Tetragonal Ni2TeO from first principles

This crystal was built from BaO (Fm-3m) by replacing 50% of the O by S in an ordered pattern, then replacing Ba by Cd, then replacing Cd by Ni, then replacing S by Te.

Method
VASP relaxed the cell in PBEsol, with PBE PAW potentials (O, Ni, Te), a 520 eV cutoff, Gaussian smearing of 0.1 eV. That geometry also served for r2SCAN (VASP). A copy was also relaxed with the machine-learned potential CHGNet 0.3.0.

Computing times, on virtual CPUs of a shared server
Method | k-points | One run
PBEsol (VASP) | 12×12×8 | 4.3 min on 1 CPU
r2SCAN (VASP) | 12×12×8 | 55 min on 2 CPUs
CHGNet 0.3.0 | n/a | under 1 s on 1 CPU
One run is the wall time to compute the 4-atom cell from scratch, at fixed geometry with those k-points, plus any analysis of its bands, orbitals and charges, which differs between methods.

A machine-learned potential finds that this structure, once disturbed, distorts and gains at least 339 meV per atom. The Fermi velocity is from interpolated bands, which at times puts it 10 to 20% too low. The density of states is a broadened average over interpolated bands, and can be 20% or more from the value at the Fermi level itself. Bulk Ni2TeO was computed with parallel spins. At its relaxed geometry under PBEsol, the lower of two antiparallel starts ends about 45 meV per magnetic atom lower, so the moment, gap and stability given are not the ground state's.

Structure
The crystal is tetragonal (P4/mmm). Its primitive cell in extended XYZ format, in Å:
4
Lattice="2.4403 2.4403 0 -2.4403 2.4403 0 0 0 4.7948" pbc="T T T"
Te 0 0 2.397
O 0 2.44 0
Ni 0 0 0
Ni 0 2.44 2.397

Stability
At 0 K, CHGNet 0.3.0 finds it unstable against strain. In PBEsol it is unstable against its elements.

Properties
Formation energy (eV/atom): PBEsol gives 0.254
Spin moment per atom (μB): PBEsol gives 0.24, r2SCAN gives 0.38
Volume per atom (Å³): PBEsol gives 14.28, CHGNet 0.3.0 gives 14.42
Density of states at E_F (states/eV per atom): PBEsol gives 0.88, r2SCAN gives 0.55
Mean Fermi velocity (10⁵ m/s): PBEsol gives 4.3, r2SCAN gives 5.5

It has no band gap in PBEsol, and the states at the Fermi level are mainly Ni d.